Relaxed structures from a DFT study of Ga on Be's site in BeO (P63mc)

They can include metastable forms and reference structures, such as a clean host or a free molecule. Learned potentials proposed many of the starting structures, and made any amorphous part.

A periodic cell (Be111GaO112, charge +1), relaxed in r2SCAN:
224
Lattice="-1.3454 11.6517 -4.3705 -9.4179 6.991 4.3705 9.4179 -2.3303 8.741" pbc="T T T"
O -1.346 8.55 -2.724
O -2.693 10.879 -2.722
O 0.002 10.879 -2.722
O -4.034 13.203 -2.722
Be -1.345 10.093 -2.177
Be -2.737 12.402 -2.119
O 0 3.275 -0.588
O -1.358 5.472 -0.538
O -2.693 7.78 -0.537
O -0.001 7.779 -0.536
O -4.037 10.1 -0.535
O -1.346 10.105 -0.533
O 1.345 10.101 -0.535
O -5.38 12.427 -0.534
O -2.7 12.423 -0.508
O -6.718 14.751 -0.536
Ga 0.001 1.554 -0.026
Be -1.39 3.962 0.005
Be -2.701 6.238 0
Be 0 6.239 0.001
Be -4.035 8.549 -0.001
Be -1.346 8.551 0.002
Be 1.346 8.55 0.002
Be -5.379 10.876 0.001
Be -2.694 10.867 0.019
Be 0.002 10.867 0.019
Be -6.724 13.204 -0.002
Be -4.044 13.207 0.018
Be -1.345 13.205 0.023
Be -8.059 15.514 -0.001
Be -9.373 17.788 0.004
O -4.031 3.882 1.649
O -1.341 3.885 1.65
O 1.34 3.885 1.65
O -6.711 8.549 1.636
O -4.03 8.546 1.649
O -8.061 10.887 1.635
O 2.683 10.876 1.65
O -9.419 13.21 1.649
O -6.723 13.21 1.648
O -8.07 15.535 1.649
O -5.381 15.537 1.65
O -5.377 6.213 1.651
O -2.689 6.217 1.651
O 0 6.216 1.651
O 2.69 6.215 1.652
O -1.343 8.545 1.652
O 1.345 8.544 1.652
O 4.034 8.545 1.652
O -5.38 10.876 1.653
O -2.69 10.873 1.66
O -0.003 10.872 1.659
O -4.037 13.207 1.659
O -1.345 13.205 1.659
O 0 1.555 1.794
Be -2.694 3.11 2.195
Be 2.694 3.109 2.195
Be -4.03 5.437 2.185
Be 4.032 5.433 2.186
Be -1.347 5.452 2.193
Be 1.347 5.452 2.193
Be -5.361 7.766 2.176
Be -2.685 7.771 2.187
Be 0 7.772 2.188
Be 2.686 7.768 2.187
Be -6.719 10.104 2.173
Be -4.033 10.098 2.189
Be -1.346 10.095 2.195
Be 1.34 10.096 2.19
Be 4.016 10.097 2.177
Be -8.065 12.448 2.175
Be -5.38 12.431 2.188
Be -2.691 12.427 2.194
Be 0 12.426 2.194
Be -9.417 14.764 2.184
Be -6.723 14.762 2.185
Be -4.039 14.759 2.19
Be -8.062 17.081 2.19
Be 1.392 0.75 2.252
Be 0 3.161 2.254
O 4.037 0.778 3.836
O -2.684 3.104 3.839
O 2.685 3.103 3.84
O 5.379 3.107 3.836
O -6.704 5.409 3.832
O -4.025 5.433 3.835
O -1.342 5.437 3.838
O 1.343 5.436 3.839
O 4.027 5.428 3.836
O -7.928 7.685 3.782
O 5.36 7.739 3.832
O -5.346 7.763 3.833
O -2.679 7.765 3.838
O 0 7.764 3.838
O 2.682 7.762 3.838
O -6.735 10.095 3.837
O -4.037 10.096 3.839
O -1.348 10.095 3.843
O 1.335 10.095 3.84
O 4.002 10.094 3.833
O -5.385 12.429 3.839
O -2.692 12.427 3.842
O 0 12.427 3.842
O -8.06 12.463 3.833
O -6.724 14.77 3.835
O -4.04 14.758 3.838
O 1.355 0.771 3.862
O 0 3.119 3.865
Be 4.034 -0.775 4.371
Be 2.699 1.554 4.389
Be 5.38 1.557 4.368
Be -4.031 3.881 4.372
Be -1.35 3.892 4.391
Be 1.352 3.891 4.391
Be 4.033 3.88 4.372
Be -5.361 6.203 4.37
Be -2.684 6.214 4.374
Be 0.001 6.215 4.378
Be 2.686 6.211 4.373
Be 5.367 6.193 4.369
Be -6.638 8.545 4.375
Be -4.01 8.544 4.371
Be -1.34 8.543 4.374
Be 1.339 8.542 4.373
Be 4.016 8.534 4.369
Be 6.683 8.468 4.375
Be -5.371 10.881 4.372
Be -2.69 10.874 4.373
Be -0.006 10.873 4.373
Be 2.666 10.874 4.371
Be 5.293 10.876 4.375
Be -8.028 10.953 4.376
Be -6.716 13.228 4.372
Be -4.036 13.203 4.369
Be -1.346 13.201 4.369
Be 1.345 13.202 4.369
Be -5.382 15.541 4.369
Be -2.694 15.524 4.357
O 6.712 -0.771 6.007
O 2.692 1.555 6.03
O 5.38 1.555 6.022
O -1.348 3.887 6.033
O 1.347 3.887 6.033
O 4.035 3.882 6.022
O 6.723 3.891 6.017
O -5.381 6.214 6.019
O -2.689 6.215 6.025
O 0 6.214 6.03
O 2.69 6.213 6.025
O 5.379 6.214 6.02
O -6.729 8.541 6.019
O -4.035 8.544 6.021
O -1.343 8.543 6.026
O 1.344 8.543 6.025
O 4.036 8.544 6.019
O -5.388 10.87 6.02
O -2.693 10.873 6.023
O -0.002 10.874 6.023
O 2.691 10.872 6.021
O -4.042 13.198 6.02
O -1.346 13.202 6.023
O 1.35 13.199 6.019
O -2.696 15.521 6.008
Be 6.719 0.783 6.543
Be 8.065 3.127 6.545
Be -4.05 14.743 6.546
Be -1.346 14.748 6.543
Be 4.034 0.777 6.558
Be 0 3.106 6.561
Be 2.693 3.107 6.561
Be 5.38 3.11 6.553
Be -4.033 5.436 6.553
Be -1.345 5.44 6.56
Be 1.345 5.44 6.56
Be 4.035 5.434 6.554
Be 6.724 5.442 6.554
Be -5.368 7.764 6.561
Be -2.689 7.769 6.554
Be 0.001 7.768 6.557
Be 2.689 7.767 6.553
Be 5.371 7.76 6.56
Be -4.036 10.097 6.557
Be -1.346 10.098 6.553
Be 1.342 10.098 6.554
Be 4.024 10.093 6.561
Be -2.693 12.424 6.553
Be 0.002 12.424 6.553
Be 2.694 12.423 6.555
O 7.929 -1.636 8.152
O 4.038 0.776 8.209
O 6.735 0.774 8.207
O 0 3.105 8.208
O 2.696 3.106 8.209
O 5.384 3.109 8.206
O -4.039 5.44 8.203
O -1.344 5.44 8.22
O 1.344 5.439 8.22
O 4.04 5.437 8.203
O -2.693 7.771 8.203
O 0 7.766 8.218
O 2.695 7.77 8.202
O -1.347 10.103 8.204
O 1.346 10.101 8.204
O -2.693 12.429 8.206
O 0.001 12.428 8.206
O -1.345 14.767 8.207
Be 5.372 1.561 8.74
Be 1.349 3.872 8.727
Be 4.038 3.885 8.738
Be -2.702 6.22 8.726
Be 0 6.215 8.734
Be 2.703 6.218 8.725
Be -1.354 8.554 8.724
Be 1.355 8.552 8.724
Be -2.694 10.875 8.736
Be 0 10.875 8.736
Be -1.346 13.192 8.738
O 1.35 3.869 10.378
O 0 6.216 10.44
O -1.356 8.557 10.376
Be 2.704 3.091 10.916
Be -1.395 5.41 10.851
Be 1.396 5.41 10.851
Be 0 7.827 10.851

A periodic cell (Be111GaO112, charge -1), relaxed in r2SCAN:
224
Lattice="-1.3454 11.6517 -4.3705 -9.4179 6.991 4.3705 9.4179 -2.3303 8.741" pbc="T T T"
O -1.343 8.553 -2.718
O -2.698 10.879 -2.709
O 0.011 10.877 -2.71
O -4.036 13.197 -2.706
Be -1.344 10.117 -2.178
Be -2.717 12.413 -2.06
O 0.001 3.413 -0.705
O -1.373 5.496 -0.53
O -2.694 7.783 -0.531
O 0.002 7.782 -0.529
O -4.052 10.076 -0.526
O -1.345 10.108 -0.517
O 1.364 10.078 -0.524
O -5.409 12.426 -0.526
O -6.716 14.748 -0.532
O -2.818 12.356 -0.408
Be -1.344 3.936 -0.013
Be -2.701 6.237 0.006
Be 0.002 6.231 0.001
Be -4.042 8.541 0.004
Be 1.356 8.543 0.007
Be -1.345 8.556 0.004
Be -5.382 10.875 0.003
Be 0.025 10.85 0.05
Be -6.733 13.203 0.003
Be -8.059 15.515 0.005
Ga 0.012 1.555 0.119
Be -2.715 10.849 0.051
Be -4.071 13.198 0.05
O -6.692 8.563 1.603
O -8.042 10.897 1.604
O -1.345 13.205 1.648
O -4.026 3.883 1.655
O -1.336 3.895 1.663
O 1.34 3.893 1.664
O -5.379 6.214 1.656
O -2.693 6.221 1.658
O 0.003 6.22 1.658
O 2.7 6.221 1.661
O -4.028 8.544 1.655
O -1.341 8.54 1.658
O 1.352 8.541 1.661
O 4.04 8.55 1.657
O -5.372 10.881 1.656
O -2.689 10.852 1.691
O 0.001 10.852 1.69
O 2.684 10.878 1.654
O -9.42 13.208 1.653
O -6.724 13.212 1.654
O -4.055 13.217 1.689
O -8.07 15.53 1.658
O -5.385 15.541 1.652
Be -2.673 3.1 2.192
Be 2.676 3.098 2.194
Be -4.031 5.436 2.19
Be -1.345 5.445 2.196
Be 1.351 5.443 2.194
Be 4.036 5.431 2.188
Be -5.37 7.77 2.187
Be -2.687 7.771 2.192
Be 0.004 7.769 2.191
Be 2.697 7.771 2.194
Be -6.723 10.102 2.17
Be -4.035 10.096 2.201
Be -1.344 10.09 2.208
Be 1.346 10.096 2.202
Be 4.029 10.106 2.187
Be -8.065 12.439 2.187
Be -5.383 12.431 2.202
Be -2.676 12.437 2.169
Be -0.012 12.437 2.169
Be -9.418 14.764 2.19
Be -6.723 14.761 2.192
Be -4.045 14.764 2.202
Be -8.068 17.087 2.193
Be 1.373 0.762 2.303
Be 0.001 3.142 2.308
O -0.002 1.556 2.438
O -7.805 7.613 3.66
O 6.473 9.954 3.67
O 4.069 0.776 3.844
O 5.385 3.111 3.837
O -6.692 5.382 3.838
O -4.023 5.434 3.84
O 4.032 5.425 3.839
O -1.352 5.467 3.849
O 1.36 5.465 3.845
O 5.355 7.717 3.836
O -5.317 7.767 3.839
O -2.675 7.777 3.842
O 0.005 7.776 3.843
O 2.69 7.771 3.842
O -6.729 10.097 3.828
O -4.038 10.1 3.849
O 1.335 10.099 3.85
O 3.982 10.1 3.839
O -5.381 12.426 3.85
O -2.69 12.429 3.841
O 0.003 12.43 3.84
O -8.044 12.485 3.841
O -6.715 14.768 3.844
O -4.042 14.759 3.843
O -2.681 3.104 3.851
O 2.688 3.103 3.853
O -1.347 10.098 3.854
O 1.474 0.706 3.959
O 0.003 3.256 3.963
Be 0.002 1.554 4.164
Be 4.043 -0.777 4.374
Be 2.729 1.546 4.418
Be 5.393 1.558 4.371
Be -4.027 3.88 4.371
Be -1.355 3.92 4.42
Be 1.361 3.92 4.418
Be 4.033 3.877 4.374
Be -8.028 6.188 4.355
Be -5.368 6.207 4.368
Be -2.688 6.226 4.375
Be 0.005 6.223 4.375
Be 2.697 6.221 4.374
Be 5.374 6.196 4.373
Be -6.684 8.52 4.356
Be -4.015 8.549 4.378
Be -1.338 8.549 4.376
Be 1.348 8.548 4.375
Be 4.033 8.544 4.367
Be 6.69 8.523 4.357
Be -8.071 10.925 4.359
Be -5.388 10.872 4.376
Be -2.694 10.882 4.372
Be -0.004 10.882 4.371
Be 2.675 10.877 4.378
Be 5.344 10.856 4.36
Be -6.713 13.223 4.38
Be -4.033 13.202 4.372
Be -1.344 13.204 4.362
Be -5.375 15.542 4.376
O 6.7 -0.756 5.976
O 5.383 1.561 6.024
O 4.044 3.887 6.025
O 6.725 3.896 6.018
O -5.378 6.216 6.024
O -2.69 6.222 6.026
O 0.002 6.217 6.026
O 2.697 6.221 6.024
O 5.383 6.212 6.024
O -6.723 8.537 6.031
O -4.028 8.55 6.026
O -1.338 8.546 6.023
O 1.347 8.548 6.024
O 4.039 8.548 6.02
O -5.39 10.869 6.028
O -2.693 10.874 6.024
O 0 10.875 6.023
O 2.687 10.875 6.026
O -4.038 13.196 6.024
O -1.344 13.196 6.021
O 1.351 13.193 6.022
O -2.688 15.504 5.976
O 2.711 1.564 6.057
O -1.365 3.901 6.057
O 1.368 3.9 6.056
Be 6.73 0.783 6.542
Be 0.001 3.091 6.531
Be 2.698 7.773 6.55
Be -1.342 14.757 6.538
Be 4.041 0.78 6.569
Be 2.702 3.111 6.571
Be 5.386 3.112 6.558
Be 8.066 3.118 6.557
Be -4.037 5.44 6.554
Be -1.345 5.445 6.569
Be 1.35 5.444 6.567
Be 4.041 5.437 6.555
Be 6.73 5.447 6.558
Be -5.376 7.771 6.562
Be -2.688 7.774 6.552
Be 0.004 7.768 6.557
Be 5.382 7.766 6.562
Be -4.04 10.1 6.557
Be -1.346 10.103 6.552
Be 1.345 10.103 6.556
Be 4.033 10.1 6.564
Be -2.689 12.426 6.553
Be 0.002 12.427 6.556
Be 2.699 12.426 6.558
Be -4.035 14.751 6.553
O 4.04 0.778 8.216
O 6.734 0.779 8.199
O 0.002 3.1 8.19
O 2.702 3.105 8.211
O 5.382 3.109 8.211
O -4.031 5.437 8.2
O -1.342 5.445 8.213
O 1.348 5.444 8.211
O 4.04 5.428 8.2
O -2.686 7.778 8.19
O 0.003 7.773 8.204
O 2.695 7.773 8.189
O -1.347 10.109 8.197
O 1.338 10.106 8.2
O -2.689 12.428 8.205
O 0.001 12.425 8.21
O -1.343 14.761 8.197
Be 2.693 1.552 8.741
Be 5.39 1.552 8.744
Be -1.339 3.871 8.719
Be 1.345 3.87 8.717
Be 4.037 3.882 8.746
Be -2.697 6.227 8.723
Be 0.003 6.219 8.748
Be 2.705 6.223 8.721
Be -1.351 8.557 8.719
Be 1.358 8.553 8.721
Be -2.69 10.881 8.74
Be -0.003 10.876 8.741
Be -1.343 13.212 8.74
O 1.35 3.85 10.344
O -1.37 8.568 10.343
O 0.003 6.218 10.403
Be 2.695 3.095 10.925
Be -1.394 5.41 10.857
Be 1.403 5.407 10.852
Be 0.002 7.832 10.855

A periodic cell (Be111GaO112, charge -3), relaxed in r2SCAN:
224
Lattice="-1.3454 11.6517 -4.3705 -9.4179 6.991 4.3705 9.4179 -2.3303 8.741" pbc="T T T"
O -1.34 8.543 -2.719
O -2.686 10.881 -2.712
O 0.011 10.874 -2.725
O -4.055 13.204 -2.636
Be -1.335 10.115 -2.19
Be -2.749 12.417 -2.054
O 0.023 3.65 -0.805
O -1.385 5.576 -0.531
O -2.703 7.804 -0.535
O 0.012 7.803 -0.529
O -4.047 10.083 -0.534
O -1.342 10.108 -0.524
O 1.365 10.086 -0.531
O -5.406 12.414 -0.519
O -6.704 14.718 -0.531
O -2.796 12.358 -0.404
Be -2.692 6.237 0.006
Be -0.016 6.227 -0.006
Be -4.043 8.545 0.007
Be 1.363 8.548 0.003
Be -1.343 8.553 -0.001
Be -2.708 10.844 0.046
Be -5.379 10.871 0
Be 0.024 10.856 0.033
Be -6.727 13.186 0.005
Be -8.043 15.483 0.005
Be -5.373 15.524 0.009
Be -1.32 3.664 0.064
Be -4.069 13.191 0.051
Ga -0.043 1.854 0.238
O -5.386 6.196 1.641
O 4.057 8.539 1.649
O -6.682 8.566 1.587
O -4.021 8.554 1.641
O -8.015 10.902 1.567
O -5.361 10.88 1.649
O 2.69 10.882 1.642
O -4.033 3.879 1.659
O 1.332 3.927 1.694
O -2.707 6.242 1.667
O 0.006 6.241 1.667
O 2.711 6.227 1.669
O -1.334 8.549 1.654
O 1.364 8.549 1.658
O -2.684 10.853 1.686
O 0.006 10.854 1.676
O -9.412 13.202 1.651
O -6.716 13.21 1.656
O -4.049 13.212 1.69
O -1.344 13.2 1.657
O -8.064 15.517 1.661
O -5.383 15.538 1.661
O -1.363 3.958 1.757
Be 1.362 0.78 2.243
Be -2.681 3.115 2.23
Be 2.67 3.104 2.199
Be -4.036 5.436 2.194
Be 4.039 5.425 2.186
Be -1.356 5.482 2.203
Be 1.348 5.462 2.197
Be -5.378 7.758 2.241
Be -2.694 7.78 2.196
Be 0.013 7.778 2.188
Be 2.713 7.777 2.199
Be -6.718 10.088 2.17
Be -4.036 10.087 2.2
Be -1.338 10.091 2.202
Be 1.361 10.102 2.199
Be 4.053 10.103 2.233
Be -8.063 12.431 2.203
Be -5.382 12.422 2.205
Be -2.674 12.431 2.169
Be -0.009 12.433 2.161
Be -9.413 14.755 2.196
Be -6.719 14.757 2.198
Be -4.043 14.761 2.201
Be -8.066 17.089 2.179
Be -0.025 3.183 2.33
O -0.03 1.554 2.357
O -7.667 7.444 3.574
O 6.537 9.855 3.666
O 4.062 0.775 3.833
O 5.384 3.104 3.831
O -6.659 5.308 3.837
O -3.997 5.397 3.843
O 4.035 5.412 3.839
O -5.193 7.685 3.797
O 5.359 7.687 3.831
O -2.635 7.781 3.844
O 0.019 7.779 3.843
O 2.691 7.752 3.842
O 3.937 10.045 3.808
O -6.731 10.138 3.803
O -4.033 10.098 3.844
O -1.344 10.101 3.849
O 1.327 10.098 3.842
O -5.37 12.429 3.85
O -2.687 12.422 3.838
O 0 12.425 3.832
O -6.696 14.784 3.845
O -4.034 14.754 3.838
O 1.442 0.715 3.936
O -2.68 3.097 3.884
O 2.688 3.106 3.861
O -1.34 5.476 3.871
O 1.36 5.461 3.858
O -8.011 12.543 3.852
O 0.004 3.224 3.966
Be 0.002 1.541 4.153
Be -7.996 6.156 4.32
Be -5.362 6.224 4.341
Be 6.714 8.49 4.341
Be -8.068 10.937 4.336
Be -2.678 15.518 4.35
Be 4.048 -0.772 4.37
Be 2.719 1.538 4.397
Be 5.386 1.549 4.36
Be -1.355 3.923 4.42
Be 1.362 3.914 4.417
Be 4.036 3.871 4.372
Be -2.688 6.229 4.37
Be 0.009 6.228 4.38
Be 2.702 6.219 4.372
Be 5.378 6.186 4.369
Be -4.032 8.522 4.359
Be -1.325 8.549 4.374
Be 1.363 8.55 4.366
Be 4.052 8.571 4.35
Be -5.399 10.843 4.367
Be -2.698 10.87 4.366
Be 0.003 10.876 4.364
Be 2.721 10.856 4.358
Be -6.699 13.239 4.387
Be -4.029 13.195 4.37
Be -1.341 13.195 4.358
Be 1.351 13.192 4.366
Be -5.363 15.55 4.382
Be -7.299 8.669 4.475
O 2.707 1.559 6.042
O 5.37 1.563 6.002
O 4.043 3.884 6.019
O 6.721 3.891 6.015
O -5.378 6.209 6.02
O -2.69 6.221 6.026
O 0.009 6.218 6.03
O 2.703 6.211 6.022
O 5.386 6.207 6.019
O -4.025 8.547 6.021
O -1.334 8.543 6.024
O 1.354 8.542 6.018
O 4.047 8.539 6.018
O -5.389 10.866 6.026
O -2.692 10.866 6.018
O 0 10.866 6.015
O 2.687 10.867 6.021
O -4.03 13.183 6.019
O -1.341 13.173 6.013
O 1.352 13.177 6.014
O -2.676 15.482 5.963
O -1.36 3.9 6.058
O 1.367 3.896 6.052
O -6.725 8.549 6.076
Be 6.722 0.78 6.539
Be 0.002 3.084 6.529
Be -5.387 7.774 6.521
Be -2.694 7.772 6.547
Be 2.71 7.769 6.54
Be -4.042 10.088 6.548
Be -1.343 10.097 6.548
Be 1.351 10.1 6.545
Be 4.033 10.097 6.544
Be -1.333 14.74 6.533
Be 4.045 0.774 6.564
Be 2.706 3.103 6.565
Be 5.389 3.106 6.561
Be 8.072 3.102 6.606
Be -4.041 5.444 6.552
Be -1.344 5.447 6.569
Be 1.355 5.442 6.569
Be 4.047 5.431 6.557
Be 6.731 5.437 6.562
Be 0.01 7.768 6.557
Be 5.389 7.767 6.551
Be -2.686 12.415 6.554
Be 0.009 12.415 6.554
Be 2.702 12.414 6.553
Be -4.022 14.746 6.557
O 4.03 0.774 8.208
O 6.67 0.825 8.152
O 0.001 3.089 8.176
O 2.701 3.095 8.197
O 5.371 3.121 8.207
O -4.024 5.44 8.2
O -1.334 5.44 8.209
O 1.35 5.436 8.205
O 4.04 5.429 8.194
O -2.688 7.768 8.183
O 0.007 7.766 8.197
O 2.704 7.765 8.174
O -1.346 10.1 8.189
O 1.342 10.098 8.188
O -2.685 12.407 8.205
O 0.006 12.398 8.208
O -1.325 14.71 8.188
Be 5.383 1.551 8.736
Be 1.347 3.855 8.708
Be 4.036 3.879 8.747
Be -2.688 6.22 8.739
Be 2.71 6.218 8.728
Be -1.355 8.55 8.717
Be 1.37 8.548 8.708
Be -2.688 10.865 8.745
Be 0 10.858 8.746
Be -1.333 13.19 8.737
Be 0.012 6.215 8.764
Be 7.197 -0.595 8.87
O 1.344 3.809 10.306
O -1.386 8.567 10.317
O -2.698 6.224 10.355
O 0.02 6.223 10.406
Be 0.014 7.86 10.837
Be 2.698 3.09 10.932
Be -1.358 5.396 10.889
Be 1.423 5.376 10.866

A periodic cell (Be111GaO112, charge -2, atomic moments summing to 0.6 μB), relaxed in r2SCAN:
224
Lattice="-1.3454 11.6517 -4.3705 -9.4179 6.991 4.3705 9.4179 -2.3303 8.741" pbc="T T T"
O -1.343 8.547 -2.717
O -2.7 10.882 -2.709
O 0.011 10.86 -2.712
O -4.079 13.198 -2.65
Be -1.343 10.118 -2.183
Be -2.752 12.424 -2.05
O 0.061 3.469 -0.746
O -1.371 5.484 -0.518
O -2.693 7.781 -0.53
O 0.003 7.78 -0.527
O -4.052 10.073 -0.528
O -1.346 10.106 -0.519
O 1.365 10.08 -0.523
O -5.42 12.42 -0.512
O -6.715 14.743 -0.53
O -2.826 12.35 -0.396
Be -1.318 3.786 0.026
Be -2.69 6.221 0.006
Be -0.007 6.214 0.001
Be -4.042 8.537 0.004
Be 1.355 8.545 0.007
Be -1.343 8.553 0.002
Be -5.382 10.872 0.005
Be 0.024 10.863 0.033
Be -6.737 13.202 0.009
Be -8.059 15.512 0.008
Be -2.714 10.845 0.051
Be -4.078 13.198 0.054
Ga -0.106 1.637 0.218
O -6.684 8.574 1.581
O -8.026 10.9 1.583
O -1.345 13.204 1.647
O -4.036 3.889 1.656
O -1.359 3.934 1.72
O 1.336 3.897 1.667
O -5.385 6.217 1.657
O -2.701 6.232 1.663
O 0.004 6.227 1.664
O 2.704 6.225 1.664
O -4.028 8.546 1.654
O -1.339 8.542 1.658
O 1.357 8.544 1.661
O 4.048 8.552 1.66
O -5.363 10.883 1.656
O -2.684 10.851 1.693
O 0.005 10.854 1.684
O 2.691 10.877 1.657
O -9.419 13.2 1.659
O -6.723 13.214 1.659
O -4.054 13.218 1.693
O -8.069 15.523 1.663
O -5.388 15.545 1.658
Be 1.332 0.788 2.191
Be -2.683 3.106 2.211
Be 2.673 3.095 2.188
Be -4.037 5.44 2.191
Be 1.35 5.446 2.19
Be 4.038 5.431 2.187
Be -1.355 5.464 2.203
Be -5.382 7.774 2.197
Be -2.69 7.775 2.192
Be 0.008 7.772 2.189
Be 2.705 7.776 2.196
Be -6.719 10.1 2.165
Be -4.033 10.095 2.201
Be -1.339 10.091 2.204
Be 1.354 10.1 2.199
Be 4.051 10.113 2.213
Be -8.063 12.433 2.195
Be -5.383 12.43 2.204
Be -2.674 12.437 2.166
Be -0.012 12.438 2.162
Be -9.418 14.757 2.193
Be -6.724 14.762 2.196
Be -4.047 14.766 2.201
Be -8.072 17.089 2.19
Be -0.026 3.167 2.319
O -0.041 1.578 2.447
O -7.726 7.557 3.593
O 6.468 9.871 3.631
O 4.068 0.774 3.841
O 5.384 3.111 3.833
O -6.685 5.361 3.84
O -4.022 5.436 3.842
O 4.03 5.418 3.837
O 1.36 5.471 3.845
O 5.35 7.69 3.837
O -5.301 7.771 3.842
O -2.669 7.783 3.844
O 0.01 7.781 3.842
O 2.694 7.773 3.842
O -6.712 10.104 3.819
O -4.03 10.102 3.849
O 1.341 10.101 3.847
O 4 10.105 3.85
O -2.689 12.428 3.839
O 0.003 12.428 3.836
O -8.026 12.504 3.847
O -6.709 14.776 3.848
O -4.042 14.759 3.84
O 1.46 0.712 3.937
O -2.686 3.109 3.871
O 2.687 3.105 3.85
O -1.352 5.482 3.861
O -1.342 10.1 3.852
O -5.375 12.429 3.851
O 0.003 3.266 3.973
Be 0.004 1.551 4.148
Be -8.041 6.219 4.342
Be -6.737 8.514 4.346
Be 6.703 8.502 4.343
Be -8.051 10.923 4.347
Be 4.045 -0.776 4.377
Be 2.717 1.539 4.399
Be 5.389 1.557 4.367
Be -4.032 3.883 4.377
Be -1.358 3.929 4.423
Be 1.363 3.924 4.416
Be 4.032 3.873 4.372
Be -5.377 6.212 4.362
Be -2.691 6.232 4.378
Be 0.007 6.229 4.377
Be 2.7 6.224 4.37
Be 5.374 6.185 4.374
Be -4.017 8.549 4.379
Be -1.334 8.551 4.374
Be 1.355 8.553 4.372
Be 4.049 8.56 4.364
Be -5.384 10.868 4.372
Be -2.691 10.881 4.369
Be 0.003 10.882 4.368
Be 2.7 10.877 4.374
Be -6.706 13.231 4.382
Be -4.03 13.203 4.371
Be -1.342 13.202 4.357
Be -5.371 15.548 4.381
O 2.707 1.563 6.047
O 5.376 1.565 6.01
O 4.044 3.886 6.021
O 6.727 3.889 6.021
O -5.379 6.216 6.023
O -2.692 6.225 6.028
O 0.006 6.219 6.025
O 2.699 6.219 6.019
O 5.385 6.205 6.025
O -6.705 8.544 6.032
O -1.335 8.547 6.021
O 1.348 8.548 6.02
O 4.039 8.545 6.022
O -4.022 8.552 6.028
O -5.388 10.872 6.026
O -2.691 10.871 6.021
O -0.001 10.872 6.019
O 2.677 10.876 6.026
O -4.035 13.193 6.022
O -1.343 13.186 6.015
O 1.348 13.191 6.02
O -2.682 15.487 5.953
O -1.366 3.905 6.06
O 1.37 3.901 6.053
Be 6.726 0.785 6.537
Be 0.002 3.089 6.524
Be 2.702 7.772 6.544
Be -1.339 14.751 6.531
Be 4.041 0.78 6.565
Be 2.704 3.108 6.566
Be 5.387 3.109 6.56
Be 8.069 3.098 6.585
Be -4.04 5.444 6.555
Be -1.344 5.448 6.568
Be 1.354 5.444 6.564
Be 4.043 5.434 6.553
Be 6.733 5.439 6.561
Be -5.379 7.772 6.557
Be -2.687 7.776 6.552
Be 0.008 7.769 6.556
Be 5.383 7.766 6.558
Be -4.04 10.099 6.555
Be -1.345 10.102 6.551
Be 1.343 10.105 6.553
Be 4.016 10.099 6.571
Be -2.687 12.423 6.553
Be 0.003 12.424 6.556
Be 2.697 12.426 6.558
Be -4.027 14.751 6.557
O 4.031 0.781 8.212
O 6.689 0.806 8.165
O 0.004 3.096 8.178
O 2.703 3.103 8.203
O 5.373 3.117 8.211
O -4.029 5.439 8.201
O -1.34 5.445 8.207
O 1.351 5.442 8.201
O 4.041 5.427 8.194
O -2.686 7.778 8.187
O 0.006 7.773 8.197
O 2.698 7.771 8.178
O -1.345 10.105 8.195
O 1.335 10.105 8.197
O -2.687 12.417 8.205
O 0.002 12.414 8.21
O -1.339 14.737 8.187
Be 2.692 1.551 8.74
Be 5.383 1.556 8.736
Be -1.335 3.867 8.71
Be 1.346 3.865 8.709
Be 4.035 3.884 8.748
Be -2.693 6.227 8.725
Be 0.008 6.217 8.746
Be 2.708 6.223 8.714
Be -1.349 8.554 8.721
Be 1.363 8.553 8.713
Be -2.688 10.874 8.744
Be -0.004 10.871 8.748
Be -1.338 13.205 8.739
Be 6.843 -0.742 8.77
O 1.344 3.833 10.32
O -2.709 6.235 10.34
O -1.367 8.562 10.335
O 0.008 6.215 10.386
Be 1.407 5.401 10.85
Be 2.687 3.1 10.933
Be -1.377 5.397 10.854
Be 0.019 7.826 10.851
